Relaxed structures: Hf2ZrSnSe8

Shear strain was applied to Hf2ZrSnSe8 between [11-20] and [0001]. The strain is the decrease of the right angle between them, in hundredths of a radian. Only the atoms relaxed in the strained cells.

Hf2ZrSnSe8 (P3m1), relaxed in r2SCAN+D3(BJ)-ATM (our DFT code):
{"group": "P3m1", "cell": {"a": 3.784, "c": 24.998}, "sites": [["Hf", "1a", 0, 0, 0.501], ["Hf", "1a", 0, 0, 0.7502], ["Se", "1b", "1/3", "2/3", 0.0619], ["Se", "1b", "1/3", "2/3", 0.3132], ["Se", "1b", "1/3", "2/3", 0.5628], ["Se", "1b", "1/3", "2/3", 0.812], ["Se", "1c", "2/3", "1/3", 0.1862], ["Se", "1c", "2/3", "1/3", 0.4392], ["Se", "1c", "2/3", "1/3", 0.6884], ["Se", "1c", "2/3", "1/3", 0.9363], ["Sn", "1a", 0, 0, 0.2497], ["Zr", "1a", 0, 0, 0.9991]]}

Hf2ZrSnSe8 (P3m1), relaxed in optB88-vdW (CP2K):
{"group": "P3m1", "cell": {"a": 3.809, "c": 24.917}, "sites": [["Hf", "1a", 0, 0, 0.5022], ["Hf", "1a", 0, 0, 0.7492], ["Se", "1b", "1/3", "2/3", 0.0618], ["Se", "1b", "1/3", "2/3", 0.3162], ["Se", "1b", "1/3", "2/3", 0.5646], ["Se", "1b", "1/3", "2/3", 0.8116], ["Se", "1c", "2/3", "1/3", 0.1846], ["Se", "1c", "2/3", "1/3", 0.4397], ["Se", "1c", "2/3", "1/3", 0.6868], ["Se", "1c", "2/3", "1/3", 0.9346], ["Sn", "1a", 0, 0, 0.2504], ["Zr", "1a", 0, 0, 0.9982]]}

Hf2ZrSnSe8 (P3m1), +1.2% shear strain between [11-20] and [0001], relaxed in r2SCAN+D3(BJ) (our DFT code):
12
Lattice="1.8897 0.0115 3.273 1.8897 0.0115 -3.273 0.1465 24.8248 0" pbc="T T T"
Se 1.874 1.559 -1.093
Se 1.923 7.798 -1.086
Se 1.96 13.993 -1.092
Se 1.99 20.179 -1.093
Sn 0.039 6.199 0.005
Hf 0.08 12.437 -0.001
Zr 3.918 24.825 -0.001
Se 1.935 4.623 1.095
Se 1.977 10.904 1.09
Se 2.007 17.09 1.089
Se 2.038 23.245 1.089
Hf 1.999 18.634 3.272

Hf2ZrSnSe8 (P3m1), +1.2% shear strain between [11-20] and [0001], relaxed in rVV10 (our DFT code):
12
Lattice="1.9168 0.0115 3.32 1.9168 0.0115 -3.32 0.1486 24.7393 0" pbc="T T T"
Hf 2.028 18.567 -3.318
Se 1.898 1.585 -1.105
Se 1.95 7.829 -1.111
Se 1.992 13.975 -1.106
Se 2.02 20.137 -1.104
Hf 0.084 12.394 0.001
Zr 3.972 24.742 0.002
Se 1.959 4.553 1.102
Se 2.009 10.833 1.107
Se 2.036 16.998 1.109
Se 2.064 23.14 1.108
Sn 1.954 6.191 3.315

Hf2ZrSnSe8 (P3m1), +1.2% shear strain between [11-20] and [0001], relaxed in optB88-vdW (CP2K):
12
Lattice="1.9041 0.0116 3.2981 1.9041 0.0116 -3.2981 0.1476 24.9183 0" pbc="T T T"
Hf 1.976 12.519 -3.292
Se 1.891 1.555 -1.099
Se 1.935 7.892 -1.101
Se 1.97 14.073 -1.093
Se 2.01 20.236 -1.103
Hf 0.115 18.669 -0.005
Zr 3.952 24.9 0
Se 1.947 4.615 1.097
Se 1.987 10.963 1.106
Se 2.027 17.127 1.096
Se 2.056 23.305 1.099
Sn 1.941 6.254 3.296

Hf2ZrSnSe8 (P3m1), +2.4% shear strain between [11-20] and [0001], relaxed in r2SCAN+D3(BJ) (our DFT code):
12
Lattice="1.8897 0.0231 3.273 1.8897 0.0231 -3.273 0.293 24.8248 0" pbc="T T T"
Se 1.858 1.57 -1.091
Se 1.949 7.809 -1.088
Se 2.034 14.005 -1.092
Se 2.093 20.19 -1.092
Sn 3.851 6.245 0.002
Hf 0.162 12.438 -0.001
Hf 0.221 18.623 -0.001
Zr 4.057 24.848 0
Se 1.973 4.635 1.093
Se 2.068 10.916 1.09
Se 2.127 17.102 1.09
Se 2.186 23.257 1.09

Hf2ZrSnSe8 (P3m1), +2.4% shear strain between [11-20] and [0001], relaxed in rVV10 (our DFT code):
12
Lattice="1.9168 0.023 3.32 1.9168 0.023 -3.32 0.2972 24.7393 0" pbc="T T T"
Se 1.884 1.596 -1.105
Se 1.982 7.841 -1.112
Se 2.062 13.985 -1.105
Se 2.126 20.149 -1.103
Hf 0.162 12.393 0.002
Hf 0.226 18.556 0.003
Zr 4.115 24.764 0.002
Se 2 4.565 1.1
Se 2.096 10.845 1.108
Se 2.159 17.01 1.11
Se 2.215 23.152 1.108
Sn 1.991 6.203 3.313

Hf2ZrSnSe8 (P3m1), +2.4% shear strain between [11-20] and [0001], relaxed in optB88-vdW (CP2K):
12
Lattice="1.9041 0.0231 3.2981 1.9041 0.0231 -3.2981 0.2952 24.9183 0" pbc="T T T"
Hf 2.122 18.705 -3.283
Se 1.861 1.561 -1.093
Se 1.963 7.895 -1.101
Se 2.069 14.088 -1.116
Se 2.105 20.259 -1.086
Sn 3.877 6.279 -0.002
Hf 0.183 12.511 -0.018
Zr 4.077 24.917 0.006
Se 1.984 4.616 1.097
Se 2.103 10.978 1.082
Se 2.139 17.151 1.112
Se 2.191 23.312 1.105

Hf2ZrSnSe8 (P3m1), +3.6% shear strain between [11-20] and [0001], relaxed in r2SCAN+D3(BJ) (our DFT code):
12
Lattice="1.8897 0.0346 3.273 1.8897 0.0346 -3.273 0.4395 24.8248 0" pbc="T T T"
Se 1.841 1.58 -1.088
Se 1.978 7.82 -1.086
Se 2.108 14.017 -1.096
Se 2.196 20.201 -1.093
Sn 3.885 6.268 0.004
Hf 0.245 12.439 -0.005
Hf 0.332 18.623 -0.002
Zr 4.195 24.87 0.003
Se 2.013 4.646 1.094
Se 2.159 10.929 1.085
Se 2.247 17.114 1.089
Se 2.332 23.268 1.093

Hf2ZrSnSe8 (P3m1), +3.6% shear strain between [11-20] and [0001], relaxed in rVV10 (our DFT code):
12
Lattice="1.9168 0.0345 3.32 1.9168 0.0345 -3.32 0.4458 24.7393 0" pbc="T T T"
Se 1.869 1.607 -1.104
Se 2.012 7.852 -1.11
Se 2.134 13.996 -1.105
Se 2.23 20.16 -1.104
Hf 0.243 12.394 0.001
Hf 0.339 18.556 0.002
Zr 4.257 24.787 0.002
Se 2.039 4.576 1.1
Se 2.185 10.857 1.107
Se 2.281 17.022 1.108
Se 2.366 23.164 1.108
Sn 2.026 6.214 3.315

Hf2ZrSnSe8 (P3m1), +3.6% shear strain between [11-20] and [0001], relaxed in r2SCAN+D3(BJ)-ATM (our DFT code):
12
Lattice="1.892 0.0348 3.2771 1.892 0.0348 -3.2771 0.44 24.9993 0" pbc="T T T"
Sn 1.998 6.277 -3.27
Se 1.842 1.577 -1.089
Se 1.979 7.864 -1.084
Se 2.112 14.107 -1.099
Se 2.198 20.331 -1.095
Hf 0.248 12.529 -0.007
Hf 0.332 18.753 -0.002
Zr 4.197 25.043 0.004
Se 2.017 4.69 1.098
Se 2.164 11.02 1.085
Se 2.25 17.245 1.088
Se 2.335 23.441 1.094

Hf2ZrSnSe8 (P3m1), +3.6% shear strain between [11-20] and [0001], relaxed in optB88-vdW (CP2K):
12
Lattice="1.9041 0.0347 3.2981 1.9041 0.0347 -3.2981 0.4428 24.9183 0" pbc="T T T"
Se 1.855 1.571 -1.093
Se 1.993 7.908 -1.095
Se 2.137 14.102 -1.102
Se 2.203 20.265 -1.103
Sn 3.913 6.304 0.002
Hf 0.26 12.514 -0.003
Hf 4.13 18.746 -0.005
Zr 4.228 24.94 0.006
Se 2.026 4.63 1.1
Se 2.188 10.994 1.096
Se 2.254 17.157 1.094
Se 2.35 23.323 1.104
